TiCuNi3Al (Amm2)

This crystal was modelled from TiCu4Al (Cmmm) by replacing 75% of the Cu by Ag in an ordered pattern, then replacing Ag by Ni.

Method
VASP relaxed the cell in r2SCAN, with PBE PAW potentials (Al, Ti_sv, Ni, Cu), a 500 eV cutoff, Gaussian smearing of 0.1 eV. A copy was also relaxed with the machine-learned potential MACE-MPA-0.

Computing times, on virtual CPUs of a shared Intel Xeon server
Method | k-points | One run
r2SCAN (VASP) | 10×10×9 | not given
r2SCAN (GPAW) | 10×10×9 | 3.3 min on 8 CPUs
MACE-MPA-0 | n/a | under 1 s on 1 CPU
One run is the wall time to compute the 6-atom cell from scratch, at fixed geometry with those k-points, plus any analysis of its bands, orbitals and charges, which differs between methods.

The properties listed below are for a state with no moment on Ni. The density of states is a broadened average over interpolated bands, and can be 20% or more from the value at the Fermi level itself.

Structure
The crystal is orthorhombic (Amm2). Its primitive cell in JSON:
{"lattice_angstrom": [[2.1007, -4.0404, 0.0], [2.1007, 4.0404, 0.0], [0.0, 0.0, 4.2261]], "species": ["Al", "Ti", "Ni", "Ni", "Ni", "Cu"], "fractional": [[0.5005, 0.4995, 0.5], [0.9946, 0.0054, 0.0], [0.6604, 0.3396, 0.0], [0.3363, 0.6637, 0.0], [0.8339, 0.1661, 0.5], [0.1743, 0.8257, 0.5]]}

Properties
Method | Formation energy (eV/atom) | Volume per atom (Å³) | Bulk modulus (GPa) | Density of states at E_F (states/eV per atom)
r2SCAN | −0.384 | 11.96 | n/a | 0.70
MACE-MPA-0 | −0.414 | 12.23 | 159 | n/a

It has no band gap in r2SCAN, and the states at the Fermi level are mainly Ni d and Ti d. The force field EAM disagrees on the volume per atom, giving 13.11 Å³.

Stability
At 0 K, MACE-MPA-0 finds no imaginary vibration in a supercell of 48 atoms.